Computed properties of Sn2Si5C6Ge (R3m)

The starting structure is that of SiC (F-43m), with 2/7 of the Si replaced by Sn and 1/7 of the C replaced by Ge in one ordered arrangement.

Method
r2SCAN: meta-GGA DFT (our DFT code), gave the structure
PBEsol: plane-wave DFT (our DFT code), relaxed for itself
PET-MAD-S 1.6: machine-learned potential, relaxed for itself

Computing times, on virtual CPUs of a shared AMD EPYC server
Method | k-points | One run
r2SCAN (our DFT code) | 10×10×10 | 2.3 min on 2 CPUs
r2SCAN (VASP) | 10×10×10 | not given
PBEsol (our DFT code) | 10×10×10 | 2.1 min on 1 CPU
MS0 (VASP) | 10×10×10 | not given
r2SCAN (our DFT code, second run) | 10×10×10 | 2.6 min on 1 CPU
HSE06 (our DFT code) | 10×10×10 | 2 min on 16 CPUs
PET-MAD-S 1.6 | n/a | under 1 s on 1 CPU
One run is the wall time to compute the 14-atom cell from scratch, at fixed geometry with those k-points, plus any analysis of its bands, orbitals and charges, which differs between methods.

The formation energy's elemental references include diamond-cubic C. The hardness isn't simulated, but is estimated as 0.151 times the shear modulus, by Teter's empirical rule. In tests on known covalent crystals, that was typically within 20% of the measured hardness, and at times 50% off. It leaves out the hardening of real samples by alloying, dopants and other defects. The density of states is a broadened average over interpolated bands, and can be 20% or more from the value at the Fermi level itself.

Structure
The crystal is trigonal (R3m). Its primitive cell in extended XYZ format, in Å:
14
Lattice="-3.2975 0 0 1.6488 -2.8557 0 1.6488 0.9519 19.5291" pbc="T T T"
C 0 0 0.4
C 0 0 16.844
C 0 -1.904 10.836
C 0 0 8.375
C -1.649 -0.952 5.305
C 0 -1.904 2.86
Si 0 0 15.016
Si 1.649 -0.952 11.386
Si 0 -1.904 8.926
Si -1.649 -0.952 3.46
Si 0 -1.904 0.977
Ge 1.649 -0.952 13.772
Sn 0 -1.904 17.734
Sn 0 0 6.165

Properties
Property | r2SCAN | PBEsol | PET-MAD-S 1.6
Formation energy (eV/atom) | 0.277 | 0.304 | 0.273
Bulk modulus (GPa) | n/a | 159 | 165
Vickers hardness estimate (GPa) | n/a | 11.3 | 16.1
Density of states within 0.4 eV of E_F (states/eV per atom) | 0.09 | 0.11 | n/a
Shear modulus (GPa) | n/a | 75 | 106

Stability
At 0 K, PBEsol finds no imaginary vibration at the zone centre. In r2SCAN it is unstable against its elements.